Magnetic moments of LiGd2RuO6 (P21/c)

The starting structure is Materials Project mp-1211045.

VASP relaxed the atoms and the lattice in PBE+U, with PBE PAW potentials (Li_sv, O, Ru_pv, Gd), a 520 eV cutoff, Gaussian smearing of 0.05 eV, U = 6 eV on Gd f and 5×4×3 k-points along the computed cell's own vectors. The spins are collinear and spin–orbit coupling is left out, so no moment has an orbital part. An atom's moment is the part within a sphere round it, so the atoms' moments needn't add up to the cell's. In a test, a search of spin orders like the one below ended with antiparallel spins for three in four known antiferromagnets, and with parallel ones for seven in eight ferromagnets.

Computing times, on virtual CPUs of a shared server
Method | k-points | Work | Runs | Total CPU time
PBE+U (VASP) | 5×4×3 | 1 cell of 20 atoms, relaxed | 6 | 9.8 h
A total includes any relaxation, mostly from another method's geometry, and further runs for band edges, spin states, other properties or references, whose cells and meshes can differ.

The PBE+U formation energy is against the pure elements, each relaxed by the same method. It includes the fitted corrections of Wang et al. (2021) that the Materials Project uses: −0.687 eV for each O. In a test on known compounds, such values lay typically 0.05 eV per atom from measured enthalpies, and over 0.18 in one case of ten. It doesn't show whether the crystal is stable against other compounds.

Net spin moment of the 20-atom cell: PBE+U gives 0.00 μB
Formation energy: PBE+U gives −2.847 eV/atom
Volume: PBE+U gives 11.85 Å³ per atom

In PBE+U the state given has antiparallel spins that cancel, and a gap at the computed k-points. Its spins started with sizes of 2 μB on Ru and 7 μB on Gd. The crystal was first relaxed from a start with parallel spins, and two other patterns of signs were then tried at that geometry. The lower lay 11 meV per atom of Gd or Ru below the first state, so it was relaxed in its turn and is the one given. The first had parallel spins, with a net moment of 34.00 μB for this cell. An order that wasn't tried may lie lower. The relaxation kept the symmetry of the atoms and their starting spins. Any distortions of under 0.02 Å were then averaged out.

The crystal is monoclinic (P21/c). Its 20-atom cell in JSON:
{"lattice_angstrom": [[5.3717, 0.0, 0.0057], [0.0, 5.7732, 0.0], [-5.2926, 0.0, 7.6364]], "species": ["Li", "Li", "O", "O", "O", "O", "O", "O", "O", "O", "O", "O", "O", "O", "Ru", "Ru", "Gd", "Gd", "Gd", "Gd"], "fractional": [[0.5, 0.5, 0.0], [0.5, 0.0, 0.5], [0.866, 0.4625, 0.2557], [0.134, 0.5375, 0.7443], [0.134, 0.9625, 0.2443], [0.866, 0.0375, 0.7557], [0.6473, 0.3194, 0.4481], [0.3527, 0.6806, 0.5519], [0.3527, 0.8194, 0.0519], [0.6473, 0.1806, 0.9481], [0.7666, 0.7917, 0.4412], [0.2334, 0.2083, 0.5588], [0.2334, 0.2917, 0.0588], [0.7666, 0.7083, 0.9412], [0.0, 0.5, 0.5], [0.0, 0.0, 0.0], [0.7299, 0.0769, 0.2486], [0.2701, 0.9231, 0.7514], [0.2701, 0.5769, 0.2514], [0.7299, 0.4231, 0.7486]]}

Spin moments in μB, in the same order of atoms:
PBE+U: 0.00 0.00 0.10 0.10 −0.10 −0.10 0.11 0.11 −0.11 −0.11 0.11 0.11 −0.11 −0.11 1.89 −1.89 −6.84 −6.84 6.84 6.84